Relaxed structures: Co5Pt4Pd

The amount of Au in Co5Pt4Pd was varied, by putting it in place of one Pt atom (site 1 of 2) in cells of 20 and 10 atoms. In each cell the atoms and the lattice relaxed.

Au substituting for Pt (site 1 of 2) in Co5Pt4Pd (P4/mmm), 12.5% Au, spin-polarized, relaxed in PBEsol (VASP):
20
Lattice="-2.6548 2.6548 0 -2.6548 -2.6548 0 2.6548 0 18.3824" pbc="T T T"
Co -2.655 0 0.021
Co 0 0 0.021
Pt -1.327 -1.327 1.852
Pt -1.327 1.327 1.85
Co -2.655 0 3.681
Co 0 0 3.681
Pt -1.327 -1.327 5.521
Pt -1.327 1.327 5.518
Co -2.655 0 7.337
Co 0 0 7.337
Pd -1.327 -1.327 9.17
Pd -1.327 1.327 9.162
Co -2.655 0 10.977
Co 0 0 10.977
Au -1.327 -1.327 12.858
Pt -1.327 1.327 12.852
Co -2.655 0 14.748
Co 0 0 14.748
Pt -1.327 -1.327 16.561
Pt -1.327 1.327 16.568

Au substituting for Pt (site 1 of 2) in Co5Pt4Pd (P4/mmm), 25% Au, spin-polarized, relaxed in PBEsol (VASP):
10
Lattice="2.661 0 0 0 2.661 0 0 0 18.4289" pbc="T T T"
Co 0 0 0.043
Pt 1.33 1.33 1.865
Co 0 0 3.691
Pt 1.33 1.33 5.525
Co 0 0 7.334
Pd 1.33 1.33 9.165
Co 0 0 10.956
Au 1.33 1.33 12.889
Co 0 0 14.832
Pt 1.33 1.33 16.63
